HfTiWVO8 (Pm)

This crystal was derived from HfTi2VO8 (Pm; itself made from TiO2 by substitution) by replacing 50% of the Ti by W in an ordered pattern.

The geometry is from PBEsol (VASP, 520 eV cutoff) under symmetry constraints. Values from the machine-learned potential MACE-MPA-0 follow a separate relaxation.

Computing times, on virtual CPUs of a shared server
Method | k-points | One run
PBEsol (VASP) | 5×8×4 | 3.6 min on 16 CPUs
MACE-MPA-0 | n/a | under 1 s on 1 CPU
One run is the wall time to compute the 12-atom cell from scratch, at fixed geometry with those k-points, plus any analysis of its bands, orbitals and charges, which differs between methods.

The density of states is a broadened average over interpolated bands, and can be 20% or more from the value at the Fermi level itself. PBEsol often misses the gap of magnetic compounds like this one. The spins were started parallel, and another order may lie lower.

The crystal is monoclinic (Pm). Its primitive cell in POSCAR format:
HfTiWVO8
1.0
6.0189 0 -0.0017
0 3.8775 0
0.0063 0 9.1896
O W Ti V Hf
8 1 1 1 1
Direct
0.5016 0.5 0.9067
0.7514 0 0.741
0.242 0.5 0.2626
0.5018 0 0.0704
0.0022 0.5 0.5875
0.2516 0 0.7414
0.7483 0.5 0.2694
0.0005 0 0.4184
0.5016 0 0.8523
0.9984 0.5 0.3817
0.0017 0 0.6254
0.4988 0.5 0.1433

Property | Method and value
Formation energy (eV/atom) | PBEsol gives −2.629
Spin moment per atom (μB) | PBEsol gives 0.18
Volume per atom (Å³) | PBEsol gives 17.87, MACE-MPA-0 gives 19.18
Bulk modulus (GPa) | MACE-MPA-0 gives 108
Density of states within 0.4 eV of E_F (states/eV per atom) | PBEsol gives 0.33

It has no band gap in PBEsol, and the states at the Fermi level are mainly V d and W d.

At 0 K, MACE-MPA-0 finds a vibration that is very soft or unstable.